Relaxed structures: Pb2TiSnO6

Biaxial strain was applied to Pb2TiSnO6 in the (001) plane. Positive strain is tensile. Indices refer to the conventional cell of the ordered crystal (Pmm2). On the tetragonal axes of the simpler crystal in which Ti and Sn aren't told apart, (001) is of the type {001}. The atoms and the rest of the lattice relaxed, so that the only stress is the imposed one.

Pb2TiSnO6 (Pmm2), -2.4% biaxial strain in the (001) plane, relaxed in PBEsol (Quantum ESPRESSO) (doubtful):
{"group": "Pmm2", "cell": {"a": 3.902, "b": 7.738, "c": 4.413}, "sites": [["O", "1a", 0, 0, 0.4748], ["O", "1b", 0, 0.5, 0.4942], ["O", "1c", 0.5, 0, 0.0321], ["O", "1d", 0.5, 0.5, 0.9855], ["O", "2h", 0.5, 0.2582, 0.4856], ["Pb", "2g", 0, 0.2547, 0.1261], ["Sn", "1c", 0.5, 0, 0.5813], ["Ti", "1d", 0.5, 0.5, 0.5892]]}

Pb2TiSnO6 (Pmm2), -1.2% biaxial strain in the (001) plane, relaxed in PBEsol (Quantum ESPRESSO):
{"group": "Pmm2", "cell": {"a": 3.95, "b": 7.833, "c": 4.234}, "sites": [["O", "1a", 0, 0, 0.4841], ["O", "1b", 0, 0.5, 0.4979], ["O", "1c", 0.5, 0, 0.0368], ["O", "1d", 0.5, 0.5, 0.999], ["O", "2h", 0.5, 0.2591, 0.493], ["Pb", "2g", 0, 0.2564, 0.1158], ["Sn", "1c", 0.5, 0, 0.5624], ["Ti", "1d", 0.5, 0.5, 0.5825]]}

Pb2TiSnO6 (Pmm2), +1.2% biaxial strain in the (001) plane, relaxed in PBEsol (Quantum ESPRESSO):
{"group": "Pmm2", "cell": {"a": 4.045, "b": 8.024, "c": 4.095}, "sites": [["O", "1a", 0, 0, 0.4922], ["O", "1b", 0, 0.5, 0.4998], ["O", "1c", 0.5, 0, 0.0361], ["O", "1d", 0.5, 0.5, 0.0055], ["O", "2h", 0.5, 0.2598, 0.4977], ["Pb", "2g", 0, 0.2577, 0.1149], ["Sn", "1c", 0.5, 0, 0.5481], ["Ti", "1d", 0.5, 0.5, 0.5735]]}

Pb2TiSnO6 (Pmm2), +2.4% biaxial strain in the (001) plane, relaxed in PBEsol (Quantum ESPRESSO):
{"group": "Pmm2", "cell": {"a": 4.093, "b": 8.119, "c": 4.051}, "sites": [["O", "1a", 0, 0, 0.4932], ["O", "1b", 0, 0.5, 0.4997], ["O", "1c", 0.5, 0, 0.0351], ["O", "1d", 0.5, 0.5, 0.0065], ["O", "2h", 0.5, 0.2601, 0.498], ["Pb", "2g", 0, 0.2582, 0.1177], ["Sn", "1c", 0.5, 0, 0.5444], ["Ti", "1d", 0.5, 0.5, 0.5702]]}

Pb2TiSnO6 (Pmm2), +2.4% biaxial strain in the (001) plane, other dimensions held, relaxed in PBEsol (Quantum ESPRESSO):
{"group": "Pmm2", "cell": {"a": 4.093, "b": 8.119, "c": 4.151}, "sites": [["O", "1a", 0, 0, 0.4892], ["O", "1b", 0, 0.5, 0.4955], ["O", "1c", 0.5, 0, 0.0347], ["O", "1d", 0.5, 0.5, 0.9967], ["O", "2h", 0.5, 0.2598, 0.4942], ["Pb", "2g", 0, 0.2573, 0.1263], ["Sn", "1c", 0.5, 0, 0.5489], ["Ti", "1d", 0.5, 0.5, 0.5746]]}
